Relaxed structures: AuAl2

In AuAl2, every Au atom was replaced by Li or Pt. Each began in the structure of AuAl2, and the atoms and the lattice relaxed within its symmetry.

AuAl2 (Fm-3m), relaxed in RPBE (GPAW):
{"group": "Fm-3m", "cell": {"a": 6.106}, "sites": [["Al", "8c", 0.25, 0.25, 0.25], ["Au", "4a", 0, 0, 0]]}

LiAl2 (Fm-3m), unstable to distortion according to a learned potential, relaxed in r2SCAN (VASP):
{"group": "Fm-3m", "cell": {"a": 5.95}, "sites": [["Al", "8c", 0.25, 0.25, 0.25], ["Li", "4a", 0, 0, 0]]}

LiAl2 (Fm-3m), unstable to distortion according to a learned potential, relaxed in RPBE (GPAW):
{"group": "Fm-3m", "cell": {"a": 6.047}, "sites": [["Al", "8c", 0.25, 0.25, 0.25], ["Li", "4a", 0, 0, 0]]}

LiAl2 (Fm-3m), unstable to distortion according to a learned potential, relaxed in MS2 (GPAW):
{"group": "Fm-3m", "cell": {"a": 5.931}, "sites": [["Al", "8c", 0.25, 0.25, 0.25], ["Li", "4a", 0, 0, 0]]}

LiAl2 (Fm-3m), unstable to distortion according to a learned potential, relaxed in WC (SIESTA):
{"group": "Fm-3m", "cell": {"a": 6.016}, "sites": [["Al", "8c", 0.25, 0.25, 0.25], ["Li", "4a", 0, 0, 0]]}

PtAl2 (Fm-3m), relaxed in RPBE (GPAW):
{"group": "Fm-3m", "cell": {"a": 5.987}, "sites": [["Al", "8c", 0.25, 0.25, 0.25], ["Pt", "4a", 0, 0, 0]]}

PtAl2 (Fm-3m), relaxed in WC (SIESTA):
{"group": "Fm-3m", "cell": {"a": 5.933}, "sites": [["Al", "8c", 0.25, 0.25, 0.25], ["Pt", "4a", 0, 0, 0]]}

LiAl2 (Fm-3m), held on the lattice of AuAl2, relaxed in r2SCAN (VASP):
{"group": "Fm-3m", "cell": {"a": 6.005}, "sites": [["Al", "8c", 0.25, 0.25, 0.25], ["Li", "4a", 0, 0, 0]]}

LiAl2 (Fm-3m), held on the lattice of AuAl2, relaxed in RPBE (GPAW):
{"group": "Fm-3m", "cell": {"a": 6.106}, "sites": [["Al", "8c", 0.25, 0.25, 0.25], ["Li", "4a", 0, 0, 0]]}

LiAl2 (Fm-3m), held on the lattice of AuAl2, relaxed in MS2 (GPAW):
{"group": "Fm-3m", "cell": {"a": 6.015}, "sites": [["Al", "8c", 0.25, 0.25, 0.25], ["Li", "4a", 0, 0, 0]]}

LiAl2 (Fm-3m), held on the lattice of AuAl2, relaxed in WC (SIESTA):
{"group": "Fm-3m", "cell": {"a": 6.031}, "sites": [["Al", "8c", 0.25, 0.25, 0.25], ["Li", "4a", 0, 0, 0]]}
